Relaxed structures from a DFT study of Hf on Nb's site in LiNbO3 (R3c)

They can include metastable forms and reference structures, such as a clean host or a free molecule. Learned potentials proposed many of the starting structures, and made any amorphous part.

A periodic cell (HfLi16Nb15O48, charge +3), relaxed in HSE06:
80
Lattice="-5.1376 -8.8986 0 -10.2753 0 0 -5.1376 -2.9662 -9.2559" pbc="T T T"
Li -12.832 -7.369 -9.228
Li -7.703 -7.267 -9.223
Nb -17.807 -10.128 -8.9
Nb -12.962 -10.341 -8.528
Nb -15.418 -5.981 -8.545
Nb -10.305 -5.955 -8.541
O -14.574 -10.626 -7.652
O -17.323 -8.842 -7.67
O -11.952 -6.231 -7.689
O -6.793 -6.146 -7.678
O -14.779 -4.433 -7.678
O -6.884 -2.893 -7.665
O -12.245 -8.924 -7.575
O -14.426 -7.258 -7.63
O -9.279 -7.196 -7.63
O -9.845 -4.341 -7.635
O -9.16 -10.57 -7.462
O -12.336 -2.766 -7.352
Li -12.893 -4.667 -7.086
Li -7.901 -4.587 -7.055
Li -15.428 -8.891 -6.895
Li -10.282 -8.814 -6.806
O -13.392 -2.268 -6.524
Hf -5.423 -3.044 -6.416
Nb -12.851 -7.407 -6.201
Nb -7.682 -7.397 -6.2
Nb -10.251 -2.98 -6.12
O -8.349 -5.863 -5.359
O -13.457 -5.773 -5.37
O -16.03 -10.319 -5.326
O -10.861 -10.321 -5.301
O -13.851 -8.687 -5.295
O -8.706 -8.667 -5.312
O -16.341 -7.614 -5.311
O -11.239 -7.61 -5.318
O -11.344 -4.235 -5.258
O -8.644 -3.171 -5.277
O -6.142 -4.398 -5.203
Li -15.345 -5.961 -4.65
Li -10.182 -6.022 -4.702
Li -12.808 -10.33 -4.575
Li -7.598 -10.17 -4.555
Nb -10.288 -8.981 -3.919
Nb -15.396 -8.894 -3.892
Nb -7.609 -4.457 -3.932
Nb -12.768 -4.622 -3.778
O -4.209 -4.663 -3.068
O -12.267 -2.964 -3.074
O -11.92 -9.168 -3.022
O -6.766 -9.134 -3.032
O -14.783 -7.356 -2.995
O -9.67 -7.395 -3.012
O -9.373 -4.699 -3.035
O -7.097 -2.971 -2.983
O -9.272 -1.292 -2.992
O -4.114 -1.341 -3.023
O -11.884 -5.911 -2.88
O -6.761 -5.822 -2.916
Li -12.889 -7.572 -2.53
Li -7.77 -7.545 -2.386
Li -5.118 -2.985 -2.321
Li -10.277 -2.926 -2.337
Nb -10.117 -5.865 -1.703
Nb -5.263 -5.956 -1.621
Nb -7.712 -1.482 -1.564
Nb -2.568 -1.51 -1.606
O -8.288 -8.841 -0.751
O -11.203 -1.771 -0.761
O -13.455 -8.811 -0.708
O -13.743 -6.075 -0.691
O -8.575 -6.146 -0.686
O -10.896 -4.486 -0.71
O -5.759 -4.413 -0.713
O -8.715 -2.799 -0.7
O -3.598 -2.755 -0.666
O -6.086 -1.697 -0.694
O -11.14 -7.339 -0.641
O -6.051 -7.247 -0.586
Li -10.257 -0.107 -0.264
Li -4.988 -0.126 -0.15

A periodic cell (HfLi16Nb15O48, charge +2, net moment 1 μB), relaxed in HSE06:
80
Lattice="-5.1376 -8.8986 0 -10.2753 0 0 -5.1376 -2.9662 -9.2559" pbc="T T T"
Li -12.814 -7.35 -9.24
Li -7.707 -7.399 -9.236
Nb -17.611 -10.328 -8.757
Nb -12.913 -10.306 -8.558
Nb -10.265 -5.972 -8.541
Nb -15.436 -5.933 -8.537
O -14.495 -10.574 -7.656
O -17.296 -8.872 -7.664
O -11.93 -6.185 -7.686
O -6.802 -6.155 -7.671
O -14.814 -4.388 -7.666
O -6.861 -2.87 -7.722
O -11.773 -2.818 -7.721
O -12.232 -8.869 -7.608
O -9.276 -7.272 -7.644
O -14.427 -7.221 -7.641
O -9.683 -4.437 -7.648
O -9.069 -10.673 -7.285
Li -12.803 -4.49 -7.199
Li -7.888 -4.58 -6.993
Li -15.391 -8.869 -6.876
Li -10.371 -8.737 -6.779
Hf -5.517 -3.032 -6.327
Nb -7.708 -7.418 -6.208
Nb -12.874 -7.35 -6.215
Nb -10.293 -2.968 -6.205
O -13.754 -2.3 -6.175
O -13.5 -5.756 -5.367
O -8.654 -3.203 -5.355
O -16.015 -10.322 -5.337
O -10.998 -10.263 -5.309
O -13.865 -8.658 -5.323
O -8.738 -8.695 -5.33
O -16.362 -7.63 -5.315
O -11.259 -7.567 -5.323
O -8.367 -5.907 -5.344
O -11.389 -4.22 -5.327
O -6.178 -4.452 -5.209
Li -10.206 -5.985 -4.709
Li -12.886 -10.343 -4.593
Li -7.588 -10.193 -4.561
Li -15.393 -5.97 -4.587
Nb -15.401 -8.889 -3.903
Nb -10.321 -8.949 -3.909
Nb -7.636 -4.485 -3.901
Nb -12.778 -4.602 -3.813
O -9.661 -7.377 -3.051
O -9.415 -4.669 -3.07
O -12.28 -2.942 -3.118
O -11.934 -9.12 -2.98
O -6.772 -9.135 -3.043
O -14.784 -7.356 -3.009
O -4.202 -4.669 -3.047
O -7.108 -2.96 -2.998
O -9.267 -1.287 -3.007
O -4.152 -1.34 -3.043
O -11.882 -5.877 -2.915
O -6.757 -5.792 -2.92
Li -12.896 -7.513 -2.385
Li -7.73 -7.504 -2.391
Li -10.298 -2.901 -2.359
Li -5.144 -3.007 -2.301
Nb -10.122 -5.84 -1.704
Nb -7.704 -1.489 -1.566
Nb -2.605 -1.502 -1.614
Nb -5.133 -5.976 -1.548
O -8.332 -8.857 -0.764
O -11.226 -1.767 -0.771
O -11.108 -7.312 -0.737
O -8.564 -6.118 -0.721
O -10.896 -4.474 -0.714
O -5.752 -4.436 -0.707
O -8.727 -2.788 -0.698
O -3.585 -2.808 -0.705
O -6.075 -1.733 -0.706
O -13.462 -8.853 -0.65
O -6.07 -7.277 -0.628
O -13.753 -6.208 -0.64
Li -10.293 -0.115 -0.24
Li -5.039 -0.13 -0.011

A periodic cell (HfLi16Nb15O48, charge +1), relaxed in HSE06:
80
Lattice="-5.1376 -8.8986 0 -10.2753 0 0 -5.1376 -2.9662 -9.2559" pbc="T T T"
Li -12.825 -7.357 -9.244
Li -7.714 -7.405 -9.241
Nb -17.702 -10.344 -8.671
Nb -12.875 -10.311 -8.553
Nb -15.443 -5.957 -8.558
Nb -10.269 -5.952 -8.532
O -17.28 -8.863 -7.657
O -9.286 -7.271 -7.652
O -14.42 -7.242 -7.659
O -6.815 -6.167 -7.687
O -11.931 -6.137 -7.678
O -14.846 -4.432 -7.711
O -11.705 -2.814 -7.741
O -6.759 -2.821 -7.744
O -14.451 -10.576 -7.643
O -12.21 -8.843 -7.624
O -9.638 -4.438 -7.645
O -9.016 -10.711 -7.268
Li -12.879 -4.366 -7.07
Li -7.808 -4.546 -6.975
Li -15.379 -8.872 -6.891
Li -10.301 -8.819 -6.799
Hf -5.403 -2.99 -6.302
Nb -7.714 -7.411 -6.214
Nb -12.863 -7.344 -6.228
Nb -10.275 -2.974 -6.205
O -13.685 -2.536 -6.073
O -16 -10.324 -5.352
O -13.508 -5.741 -5.384
O -11.025 -10.233 -5.304
O -8.747 -8.675 -5.329
O -13.861 -8.64 -5.331
O -16.364 -7.624 -5.318
O -11.26 -7.55 -5.322
O -8.362 -5.9 -5.348
O -11.341 -4.242 -5.32
O -8.637 -3.193 -5.348
O -6.178 -4.425 -5.227
Li -7.668 -10.273 -4.69
Li -10.2 -5.97 -4.676
Li -12.893 -10.335 -4.607
Li -15.409 -5.959 -4.605
Nb -10.338 -8.952 -3.916
Nb -15.417 -8.889 -3.904
Nb -7.644 -4.469 -3.909
Nb -12.783 -4.594 -3.834
O -6.787 -9.131 -3.058
O -9.4 -4.694 -3.063
O -12.285 -2.941 -3.134
O -11.945 -9.11 -2.974
O -14.782 -7.36 -3.013
O -9.674 -7.38 -3.041
O -4.205 -4.664 -3.047
O -7.101 -2.951 -3
O -9.276 -1.29 -3.019
O -4.172 -1.338 -3.043
O -11.896 -5.867 -2.935
O -6.747 -5.785 -2.938
Li -7.727 -7.487 -2.379
Li -10.3 -2.936 -2.359
Li -12.888 -7.504 -2.324
Li -5.152 -2.996 -2.288
Nb -10.151 -5.887 -1.678
Nb -5.143 -5.962 -1.561
Nb -7.717 -1.489 -1.566
Nb -2.611 -1.496 -1.628
O -8.333 -8.861 -0.756
O -11.236 -1.77 -0.789
O -13.483 -8.871 -0.652
O -11.185 -7.284 -0.723
O -6.097 -7.272 -0.673
O -8.579 -6.125 -0.714
O -10.919 -4.471 -0.742
O -5.762 -4.431 -0.708
O -8.732 -2.812 -0.726
O -3.593 -2.806 -0.722
O -6.08 -1.725 -0.708
O -13.787 -6.206 -0.619
Li -10.319 -0.12 -0.144
Li -5.078 -0.079 -0.019

A periodic cell (HfLi16Nb15O48, charge -1), relaxed in HSE06:
80
Lattice="-5.1376 -8.8986 0 -10.2753 0 0 -5.1376 -2.9662 -9.2559" pbc="T T T"
Nb -17.965 -10.367 -8.557
Nb -12.864 -10.37 -8.555
Nb -15.412 -5.953 -8.556
Nb -10.276 -5.929 -8.532
O -14.495 -10.591 -7.671
O -9.337 -10.553 -7.706
O -17.336 -8.855 -7.667
O -12.221 -8.857 -7.67
O -14.417 -7.26 -7.667
O -9.284 -7.247 -7.658
O -6.777 -6.161 -7.677
O -11.915 -6.141 -7.66
O -14.746 -4.443 -7.7
O -9.635 -4.414 -7.657
O -11.838 -2.787 -7.67
O -6.753 -2.81 -7.702
Li -15.412 -8.9 -6.952
Li -10.293 -8.9 -6.929
Li -7.692 -4.468 -6.94
Li -12.837 -4.425 -6.938
Hf -5.14 -2.965 -6.278
Nb -12.846 -7.404 -6.218
Nb -7.718 -7.415 -6.218
Nb -10.274 -2.97 -6.217
O -8.372 -5.916 -5.352
O -11.246 -4.291 -5.351
O -16.051 -10.342 -5.345
O -10.942 -10.24 -5.315
O -13.853 -8.726 -5.347
O -8.693 -8.739 -5.347
O -16.353 -7.628 -5.337
O -11.221 -7.595 -5.345
O -13.502 -5.906 -5.343
O -6.219 -4.356 -5.318
O -13.676 -3.202 -5.314
O -8.646 -3.155 -5.335
Li -12.836 -10.362 -4.654
Li -12.842 -1.497 -4.67
Li -10.277 -5.931 -4.61
Li -5.158 -5.926 -4.65
Nb -15.413 -8.895 -3.911
Nb -10.307 -8.949 -3.93
Nb -12.873 -4.395 -3.93
Nb -7.648 -4.445 -3.931
O -9.655 -7.382 -3.057
O -11.844 -5.747 -3.056
O -9.335 -4.679 -3.06
O -11.927 -9.104 -3.003
O -6.772 -9.11 -3.029
O -14.777 -7.381 -3.027
O -6.71 -5.775 -3.001
O -4.212 -4.659 -3.02
O -12.195 -2.925 -2.999
O -7.066 -2.926 -3.015
O -9.281 -1.31 -3.028
O -4.143 -1.32 -3.016
Li -12.826 -7.382 -2.343
Li -7.741 -7.413 -2.342
Li -10.257 -2.998 -2.336
Li -5.136 -2.967 -2.297
Nb -10.278 -5.932 -1.667
Nb -5.144 -5.932 -1.596
Nb -7.712 -1.478 -1.595
Nb -2.57 -1.48 -1.596
O -13.489 -8.866 -0.715
O -8.357 -8.86 -0.733
O -11.293 -7.233 -0.75
O -6.137 -7.246 -0.718
O -8.652 -6.16 -0.741
O -13.777 -6.132 -0.726
O -10.897 -4.409 -0.747
O -5.776 -4.409 -0.713
O -8.708 -2.808 -0.736
O -3.577 -2.793 -0.714
O -11.217 -1.689 -0.71
O -6.079 -1.694 -0.705
Li -15.419 -8.896 -0.025
Li -10.29 -8.878 -0.02
Li -7.717 -4.463 -0.031
Li -12.829 -4.444 -0.025

A periodic cell (HfLi16Nb15O48, net moment 1 μB), relaxed in HSE06:
80
Lattice="-5.1376 -8.8986 0 -10.2753 0 0 -5.1376 -2.9662 -9.2559" pbc="T T T"
Nb -17.967 -10.361 -8.553
Nb -12.86 -10.386 -8.55
Nb -15.42 -5.987 -8.572
Nb -10.274 -5.906 -8.547
O -14.489 -10.594 -7.665
O -9.351 -10.535 -7.685
O -17.342 -8.853 -7.66
O -12.193 -8.884 -7.655
O -14.409 -7.271 -7.671
O -9.253 -7.222 -7.679
O -11.896 -6.172 -7.653
O -6.757 -6.152 -7.655
O -14.688 -4.463 -7.732
O -9.639 -4.404 -7.658
O -11.842 -2.783 -7.674
O -6.738 -2.831 -7.718
Li -10.235 -8.808 -7.1
Li -15.423 -8.914 -6.946
Li -12.775 -4.464 -6.942
Li -7.714 -4.462 -6.932
Hf -5.08 -3.087 -6.379
Nb -12.857 -7.435 -6.229
Nb -7.731 -7.417 -6.215
Nb -10.282 -2.961 -6.217
O -13.873 -8.732 -5.354
O -8.748 -8.748 -5.366
O -11.255 -4.295 -5.36
O -16.062 -10.342 -5.343
O -11.21 -7.699 -5.345
O -16.369 -7.63 -5.332
O -13.472 -5.933 -5.342
O -8.373 -5.919 -5.342
O -6.206 -4.348 -5.323
O -13.681 -3.216 -5.315
O -8.662 -3.167 -5.329
O -11.076 -10.344 -5.245
Li -12.865 -1.499 -4.674
Li -12.971 -10.371 -4.602
Li -10.283 -5.898 -4.625
Li -5.153 -5.93 -4.631
Nb -15.434 -8.882 -3.912
Nb -10.265 -8.839 -3.865
Nb -12.858 -4.398 -3.926
Nb -7.648 -4.431 -3.93
O -11.814 -5.754 -3.061
O -4.165 -1.321 -3.06
O -11.897 -9.071 -2.987
O -6.789 -9.108 -3.03
O -14.787 -7.377 -3.03
O -9.591 -7.355 -3.01
O -6.709 -5.757 -3.002
O -9.327 -4.668 -3.042
O -4.197 -4.672 -3.024
O -12.195 -2.923 -3
O -7.057 -2.898 -3.035
O -9.275 -1.291 -3.035
Li -10.251 -2.968 -2.362
Li -12.835 -7.369 -2.333
Li -7.687 -7.391 -2.293
Li -5.131 -2.966 -2.314
Nb -10.276 -5.894 -1.632
Nb -5.141 -5.918 -1.599
Nb -7.714 -1.47 -1.595
Nb -2.567 -1.475 -1.602
O -8.711 -2.805 -0.75
O -13.489 -8.853 -0.717
O -8.363 -8.849 -0.743
O -11.287 -7.211 -0.739
O -6.149 -7.237 -0.73
O -13.781 -6.131 -0.718
O -8.657 -6.134 -0.711
O -10.926 -4.383 -0.734
O -5.772 -4.401 -0.719
O -3.586 -2.782 -0.732
O -11.225 -1.684 -0.706
O -6.085 -1.686 -0.698
Li -15.425 -8.88 -0.088
Li -10.289 -8.867 -0.017
Li -7.693 -4.455 -0.029
Li -2.588 -4.436 -0.018

A periodic cell (HfLi16Nb15O48, charge +3), relaxed in DD-RSH-CAM:
80
Lattice="-5.1376 -8.8986 0 -10.2753 0 0 -5.1376 -2.9662 -9.2559" pbc="T T T"
Li -12.832 -7.362 -9.232
Li -7.703 -7.259 -9.225
Nb -17.814 -10.13 -8.899
Nb -12.97 -10.342 -8.529
Nb -15.42 -5.98 -8.545
Nb -10.308 -5.951 -8.54
O -17.345 -8.848 -7.674
O -11.943 -6.24 -7.688
O -6.782 -6.161 -7.678
O -14.801 -4.438 -7.674
O -6.884 -2.873 -7.662
O -14.564 -10.641 -7.65
O -12.273 -8.927 -7.574
O -14.419 -7.233 -7.626
O -9.274 -7.17 -7.627
O -9.862 -4.345 -7.63
O -9.152 -10.588 -7.46
O -12.347 -2.756 -7.351
Li -12.898 -4.671 -7.099
Li -7.903 -4.594 -7.064
Li -15.431 -8.889 -6.9
Li -10.284 -8.806 -6.802
O -13.393 -2.279 -6.536
Hf -5.427 -3.036 -6.419
Nb -12.85 -7.407 -6.202
Nb -7.682 -7.4 -6.202
Nb -10.249 -2.985 -6.116
O -8.327 -5.871 -5.355
O -13.433 -5.78 -5.365
O -16.009 -10.325 -5.325
O -10.847 -10.318 -5.295
O -13.859 -8.662 -5.291
O -8.714 -8.652 -5.315
O -16.356 -7.631 -5.312
O -11.248 -7.622 -5.32
O -8.659 -3.192 -5.271
O -6.15 -4.376 -5.194
O -11.347 -4.216 -5.248
Li -15.344 -5.957 -4.659
Li -10.167 -6.037 -4.708
Li -12.81 -10.323 -4.572
Li -7.589 -10.157 -4.563
Nb -10.286 -8.982 -3.918
Nb -15.396 -8.893 -3.894
Nb -7.606 -4.457 -3.928
Nb -12.761 -4.626 -3.773
O -4.192 -4.683 -3.065
O -12.284 -2.975 -3.06
O -11.908 -9.179 -3.022
O -6.755 -9.15 -3.033
O -14.802 -7.364 -2.992
O -9.684 -7.402 -3.008
O -9.358 -4.722 -3.027
O -7.117 -2.974 -2.982
O -9.264 -1.272 -2.992
O -4.106 -1.322 -3.022
O -11.876 -5.899 -2.875
O -6.75 -5.802 -2.912
Li -12.889 -7.576 -2.549
Li -7.77 -7.551 -2.395
Li -5.113 -2.988 -2.324
Li -10.272 -2.919 -2.335
Nb -10.117 -5.869 -1.702
Nb -5.262 -5.955 -1.619
Nb -7.709 -1.481 -1.567
Nb -2.57 -1.509 -1.605
O -11.217 -1.78 -0.759
O -13.437 -8.816 -0.713
O -8.277 -8.847 -0.75
O -8.588 -6.164 -0.684
O -13.753 -6.096 -0.687
O -10.869 -4.486 -0.708
O -5.737 -4.416 -0.709
O -8.72 -2.772 -0.696
O -3.604 -2.735 -0.662
O -6.096 -1.71 -0.693
O -11.151 -7.319 -0.632
O -6.059 -7.231 -0.591
Li -10.257 -0.108 -0.29
Li -4.988 -0.127 -0.163

A periodic cell (HfLi16Nb15O48, charge +2, net moment 1 μB), relaxed in DD-RSH-CAM:
80
Lattice="-5.1376 -8.8986 0 -10.2753 0 0 -5.1376 -2.9662 -9.2559" pbc="T T T"
Li -7.707 -7.394 -9.233
Li -12.811 -7.341 -9.242
Nb -17.618 -10.327 -8.761
Nb -12.921 -10.304 -8.557
Nb -10.266 -5.971 -8.545
Nb -15.437 -5.934 -8.539
O -14.488 -10.586 -7.656
O -17.317 -8.875 -7.671
O -11.919 -6.196 -7.687
O -6.791 -6.17 -7.676
O -14.834 -4.398 -7.669
O -11.767 -2.796 -7.724
O -6.866 -2.847 -7.724
O -12.256 -8.867 -7.609
O -14.42 -7.197 -7.636
O -9.272 -7.247 -7.642
O -9.704 -4.443 -7.646
O -9.057 -10.695 -7.278
Li -12.793 -4.496 -7.228
Li -7.911 -4.592 -7.003
Li -15.395 -8.865 -6.876
Li -10.386 -8.707 -6.766
Hf -5.528 -3.025 -6.33
Nb -7.709 -7.418 -6.211
Nb -12.875 -7.348 -6.214
Nb -10.297 -2.966 -6.207
O -13.758 -2.303 -6.181
O -13.477 -5.768 -5.354
O -8.677 -3.229 -5.35
O -15.997 -10.325 -5.335
O -10.989 -10.261 -5.299
O -8.749 -8.679 -5.336
O -13.875 -8.635 -5.323
O -16.376 -7.651 -5.317
O -11.269 -7.58 -5.329
O -8.346 -5.917 -5.342
O -11.399 -4.194 -5.323
O -6.186 -4.434 -5.194
Li -10.184 -6.011 -4.71
Li -12.884 -10.336 -4.59
Li -7.577 -10.174 -4.557
Li -15.394 -5.965 -4.588
Nb -10.322 -8.957 -3.908
Nb -15.398 -8.888 -3.905
Nb -7.63 -4.491 -3.897
Nb -12.765 -4.607 -3.803
O -9.4 -4.694 -3.061
O -12.294 -2.954 -3.103
O -6.759 -9.153 -3.046
O -11.922 -9.131 -2.977
O -14.804 -7.366 -3.004
O -9.677 -7.386 -3.046
O -4.179 -4.69 -3.047
O -7.132 -2.964 -2.994
O -9.259 -1.266 -3.009
O -4.141 -1.321 -3.042
O -11.869 -5.864 -2.906
O -6.746 -5.777 -2.918
Li -12.894 -7.517 -2.401
Li -7.729 -7.512 -2.401
Li -5.139 -3.016 -2.301
Li -10.29 -2.892 -2.35
Nb -10.124 -5.842 -1.703
Nb -7.702 -1.486 -1.569
Nb -2.606 -1.501 -1.61
Nb -5.13 -5.981 -1.547
O -8.317 -8.865 -0.764
O -11.237 -1.773 -0.769
O -13.443 -8.857 -0.655
O -11.118 -7.291 -0.726
O -8.576 -6.134 -0.725
O -10.868 -4.475 -0.713
O -5.727 -4.441 -0.707
O -8.732 -2.761 -0.696
O -3.595 -2.787 -0.705
O -6.088 -1.748 -0.706
O -6.078 -7.26 -0.631
O -13.765 -6.225 -0.64
Li -10.296 -0.114 -0.278
Li -5.038 -0.135 -0.011

A periodic cell (HfLi16Nb15O48, charge +1), relaxed in DD-RSH-CAM:
80
Lattice="-5.1376 -8.8986 0 -10.2753 0 0 -5.1376 -2.9662 -9.2559" pbc="T T T"
Li -12.824 -7.352 -9.248
Li -7.713 -7.401 -9.241
Nb -17.699 -10.344 -8.671
Nb -12.882 -10.307 -8.551
Nb -15.444 -5.957 -8.556
Nb -10.272 -5.952 -8.532
O -17.302 -8.869 -7.658
O -14.415 -7.218 -7.653
O -11.92 -6.156 -7.678
O -6.804 -6.183 -7.684
O -14.87 -4.436 -7.712
O -11.699 -2.794 -7.741
O -6.76 -2.797 -7.745
O -14.441 -10.592 -7.642
O -12.235 -8.844 -7.622
O -9.279 -7.248 -7.648
O -9.658 -4.445 -7.642
O -9.019 -10.72 -7.283
Li -12.883 -4.359 -7.077
Li -7.824 -4.557 -6.982
Li -15.38 -8.869 -6.892
Li -10.309 -8.799 -6.789
Hf -5.404 -2.98 -6.31
Nb -7.715 -7.412 -6.214
Nb -12.862 -7.343 -6.227
Nb -10.279 -2.975 -6.207
O -13.696 -2.53 -6.1
O -15.981 -10.328 -5.352
O -13.486 -5.748 -5.376
O -11.012 -10.231 -5.293
O -8.757 -8.66 -5.335
O -13.87 -8.62 -5.33
O -16.379 -7.642 -5.318
O -11.271 -7.56 -5.322
O -8.342 -5.906 -5.345
O -11.348 -4.221 -5.314
O -8.656 -3.213 -5.345
O -6.182 -4.399 -5.213
Li -17.945 -10.271 -4.712
Li -10.184 -5.984 -4.68
Li -12.89 -10.331 -4.608
Li -15.411 -5.953 -4.609
Nb -10.336 -8.956 -3.914
Nb -15.418 -8.889 -3.907
Nb -7.634 -4.47 -3.908
Nb -12.778 -4.599 -3.829
O -6.774 -9.15 -3.059
O -9.385 -4.717 -3.057
O -12.303 -2.952 -3.124
O -11.93 -9.124 -2.97
O -14.805 -7.37 -3.009
O -9.689 -7.386 -3.035
O -4.186 -4.688 -3.043
O -7.121 -2.956 -2.995
O -9.267 -1.271 -3.021
O -4.165 -1.321 -3.043
O -11.882 -5.855 -2.93
O -6.738 -5.768 -2.938
Li -7.722 -7.492 -2.388
Li -10.293 -2.931 -2.356
Li -12.886 -7.509 -2.337
Li -5.148 -3.002 -2.287
Nb -10.148 -5.887 -1.679
Nb -5.138 -5.966 -1.56
Nb -7.714 -1.489 -1.565
Nb -2.611 -1.497 -1.627
O -8.317 -8.867 -0.758
O -11.249 -1.779 -0.787
O -13.461 -8.876 -0.657
O -11.195 -7.264 -0.714
O -6.103 -7.255 -0.672
O -8.591 -6.144 -0.713
O -10.891 -4.473 -0.74
O -5.738 -4.436 -0.705
O -8.739 -2.789 -0.722
O -3.602 -2.784 -0.72
O -6.093 -1.741 -0.705
O -13.795 -6.224 -0.623
Li -10.321 -0.123 -0.162
Li -5.078 -0.081 -0.019

A periodic cell (HfLi16Nb15O48, charge -1), relaxed in DD-RSH-CAM:
80
Lattice="-5.1376 -8.8986 0 -10.2753 0 0 -5.1376 -2.9662 -9.2559" pbc="T T T"
Nb -17.964 -10.366 -8.558
Nb -12.866 -10.37 -8.556
Nb -15.411 -5.955 -8.557
Nb -10.277 -5.93 -8.53
O -14.483 -10.605 -7.67
O -9.322 -10.566 -7.707
O -17.355 -8.858 -7.665
O -12.242 -8.862 -7.668
O -14.411 -7.241 -7.666
O -9.277 -7.227 -7.655
O -11.901 -6.157 -7.657
O -6.762 -6.176 -7.674
O -14.764 -4.449 -7.701
O -9.656 -4.418 -7.654
O -11.831 -2.767 -7.668
O -6.748 -2.791 -7.703
Li -15.412 -8.9 -6.96
Li -10.294 -8.899 -6.935
Li -7.692 -4.469 -6.946
Li -12.837 -4.424 -6.944
Hf -5.14 -2.965 -6.279
Nb -12.846 -7.404 -6.217
Nb -7.718 -7.416 -6.217
Nb -10.273 -2.971 -6.216
O -16.031 -10.346 -5.343
O -10.924 -10.239 -5.307
O -13.86 -8.707 -5.344
O -8.699 -8.721 -5.345
O -16.366 -7.644 -5.335
O -11.236 -7.608 -5.343
O -13.483 -5.909 -5.341
O -8.352 -5.922 -5.35
O -11.251 -4.271 -5.349
O -6.229 -4.341 -5.31
O -13.684 -3.218 -5.307
O -8.659 -3.169 -5.333
Li -17.979 -10.397 -4.678
Li -12.836 -10.361 -4.661
Li -5.16 -5.926 -4.657
Li -10.277 -5.931 -4.617
Nb -15.414 -8.895 -3.91
Nb -10.308 -8.948 -3.927
Nb -12.873 -4.396 -3.928
Nb -7.649 -4.446 -3.929
O -9.675 -7.384 -3.054
O -11.835 -5.73 -3.054
O -9.323 -4.695 -3.057
O -11.913 -9.119 -2.999
O -6.758 -9.126 -3.027
O -14.798 -7.385 -3.026
O -6.703 -5.755 -2.997
O -4.198 -4.674 -3.018
O -12.216 -2.929 -2.995
O -7.086 -2.931 -3.012
O -9.274 -1.29 -3.027
O -4.136 -1.299 -3.014
Li -12.825 -7.382 -2.351
Li -7.741 -7.412 -2.351
Li -10.258 -2.998 -2.344
Li -5.136 -2.967 -2.304
Nb -10.278 -5.932 -1.667
Nb -5.144 -5.931 -1.595
Nb -7.711 -1.479 -1.594
Nb -2.571 -1.48 -1.596
O -13.468 -8.871 -0.712
O -8.337 -8.863 -0.732
O -11.298 -7.214 -0.749
O -6.144 -7.225 -0.716
O -8.665 -6.174 -0.741
O -13.789 -6.148 -0.726
O -10.878 -4.413 -0.746
O -5.754 -4.413 -0.711
O -8.715 -2.789 -0.735
O -3.584 -2.773 -0.711
O -11.231 -1.704 -0.708
O -6.093 -1.711 -0.703
Li -15.419 -8.895 -0.035
Li -10.29 -8.879 -0.028
Li -7.717 -4.462 -0.039
Li -12.829 -4.444 -0.033

A periodic cell (HfLi16Nb15O48, net moment 1 μB), relaxed in DD-RSH-CAM:
80
Lattice="-5.1376 -8.8986 0 -10.2753 0 0 -5.1376 -2.9662 -9.2559" pbc="T T T"
Nb -17.966 -10.361 -8.552
Nb -12.862 -10.384 -8.553
Nb -15.421 -5.997 -8.572
Nb -10.274 -5.906 -8.549
O -14.475 -10.61 -7.664
O -9.334 -10.551 -7.678
O -17.364 -8.857 -7.658
O -12.207 -8.892 -7.651
O -14.399 -7.255 -7.671
O -9.243 -7.205 -7.682
O -11.88 -6.191 -7.652
O -6.74 -6.167 -7.651
O -14.711 -4.475 -7.723
O -9.663 -4.407 -7.658
O -11.837 -2.765 -7.67
O -6.732 -2.809 -7.715
Li -10.228 -8.801 -7.124
Li -15.424 -8.915 -6.949
Li -12.767 -4.472 -6.944
Li -7.72 -4.462 -6.933
Hf -5.081 -3.099 -6.393
Nb -12.855 -7.435 -6.227
Nb -7.734 -7.418 -6.214
Nb -10.281 -2.959 -6.218
O -13.878 -8.718 -5.354
O -8.76 -8.729 -5.367
O -11.264 -4.274 -5.361
O -16.042 -10.346 -5.342
O -16.385 -7.65 -5.329
O -11.224 -7.718 -5.342
O -13.448 -5.938 -5.344
O -8.358 -5.923 -5.342
O -6.215 -4.333 -5.315
O -13.702 -3.234 -5.302
O -8.672 -3.181 -5.332
O -11.069 -10.368 -5.235
Li -12.871 -1.503 -4.678
Li -10.281 -5.876 -4.624
Li -5.158 -5.932 -4.633
Li -7.84 -1.475 -4.603
Nb -15.434 -8.882 -3.914
Nb -10.267 -8.83 -3.86
Nb -12.861 -4.399 -3.926
Nb -7.646 -4.428 -3.93
O -11.802 -5.729 -3.058
O -4.157 -1.297 -3.061
O -11.878 -9.08 -2.976
O -6.772 -9.126 -3.027
O -14.81 -7.378 -3.032
O -9.611 -7.353 -3.004
O -6.701 -5.734 -3
O -9.312 -4.681 -3.038
O -4.185 -4.688 -3.023
O -12.217 -2.928 -3
O -7.076 -2.899 -3.038
O -9.26 -1.273 -3.042
Li -10.247 -2.966 -2.371
Li -12.832 -7.363 -2.336
Li -7.686 -7.387 -2.295
Li -5.129 -2.961 -2.316
Nb -10.273 -5.891 -1.636
Nb -5.142 -5.919 -1.599
Nb -7.715 -1.468 -1.593
Nb -2.565 -1.475 -1.599
O -8.719 -2.783 -0.751
O -13.47 -8.858 -0.714
O -8.34 -8.851 -0.743
O -11.294 -7.185 -0.736
O -6.155 -7.219 -0.731
O -13.795 -6.151 -0.719
O -8.67 -6.15 -0.708
O -10.901 -4.381 -0.726
O -5.751 -4.406 -0.715
O -3.595 -2.761 -0.731
O -11.239 -1.698 -0.705
O -6.098 -1.706 -0.695
Li -15.426 -8.881 -0.109
Li -10.289 -8.865 -0.02
Li -7.69 -4.454 -0.036
Li -2.593 -4.438 -0.022
